Relaxed structures: SnSiO4

In SnSiO4, every Sn atom was replaced by Ge or Hf. Each began in the structure of SnSiO4, and the atoms and the lattice relaxed within its symmetry.

GeSiO4 (I41/a), held on the lattice of SnSiO4, relaxed in PBE (VASP):
{"group": "I4_1/a", "origin": 2, "cell": {"a": 4.71, "c": 10.967}, "sites": [["Ge", "4a", 0, 0.25, 0.125], ["O", "16f", 0.213, 0.0056, 0.309], ["Si", "4b", 0, 0.25, 0.625]]}
